Relaxed structures: Ir

The outermost plane of Ir on both faces of a (0001) film of Ir was replaced by Ru, Pd or Pt. The film has 6 atoms in its cell. They relaxed, at the in-plane lattice that an earlier step gave it.

A (0001) film of Ir, about 13 Å thick, relaxed in PBEsol (our DFT code):
6
Lattice="2.7102 0 0 -1.3551 2.3471 0 0 0 24.042" pbc="T T F"
Ir 0 0 6.56
Ir 1.355 0.782 8.714
Ir 0 1.565 10.905
Ir 1.355 0.782 13.137
Ir 0 1.565 15.328
Ir 0 0 17.482

A (0001) film of Ir, about 13 Å thick, relaxed in r2SCAN (VASP):
6
Lattice="2.7102 0 0 -1.3551 2.3471 0 0 0 24.042" pbc="T T F"
Ir 0 0 6.509
Ir 1.355 0.782 8.682
Ir 0 1.565 10.893
Ir 1.355 0.782 13.149
Ir 0 1.565 15.36
Ir 0 0 17.533

A (0001) film of Ir, about 13 Å thick, with Ru for the outermost Ir, relaxed in PBEsol (our DFT code):
6
Lattice="2.7102 0 0 -1.3551 2.3471 0 0 0 23.9211" pbc="T T F"
Ru 0 0 6.529
Ir 1.355 0.782 8.62
Ir 0 1.565 10.85
Ir 1.355 0.782 13.071
Ir 0 1.565 15.301
Ru 0 0 17.392

A (0001) film of Ir, about 13 Å thick, with Ru for the outermost Ir, relaxed in r2SCAN (VASP):
6
Lattice="2.7102 0 0 -1.3551 2.3471 0 0 0 23.9211" pbc="T T F"
Ru 0 0 6.479
Ir 1.355 0.782 8.588
Ir 0 1.565 10.84
Ir 1.355 0.782 13.081
Ir 0 1.565 15.334
Ru 0 0 17.442

A (0001) film of Ir, about 13 Å thick, with Pd for the outermost Ir, relaxed in PBEsol (our DFT code):
6
Lattice="2.7102 0 0 -1.3551 2.3471 0 0 0 23.9211" pbc="T T F"
Pd 0 0 6.451
Ir 1.355 0.782 8.687
Ir 0 1.565 10.838
Ir 1.355 0.782 13.084
Ir 0 1.565 15.234
Pd 0 0 17.47

A (0001) film of Ir, about 13 Å thick, with Pd for the outermost Ir, relaxed in r2SCAN (VASP):
6
Lattice="2.7102 0 0 -1.3551 2.3471 0 0 0 23.9211" pbc="T T F"
Pd 0 0 6.38
Ir 1.355 0.782 8.649
Ir 0 1.565 10.823
Ir 1.355 0.782 13.098
Ir 0 1.565 15.272
Pd 0 0 17.541

A (0001) film of Ir, about 13 Å thick, with Pt for the outermost Ir, relaxed in PBEsol (our DFT code):
6
Lattice="2.7102 0 0 -1.3551 2.3471 0 0 0 23.9211" pbc="T T F"
Pt 0 0 6.414
Ir 1.355 0.782 8.691
Ir 0 1.565 10.837
Ir 1.355 0.782 13.084
Ir 0 1.565 15.23
Pt 0 0 17.507

A (0001) film of Ir, about 13 Å thick, with Pt for the outermost Ir, relaxed in r2SCAN (VASP):
6
Lattice="2.7102 0 0 -1.3551 2.3471 0 0 0 23.9211" pbc="T T F"
Pt 0 0 6.346
Ir 1.355 0.782 8.652
Ir 0 1.565 10.821
Ir 1.355 0.782 13.101
Ir 0 1.565 15.269
Pt 0 0 17.575
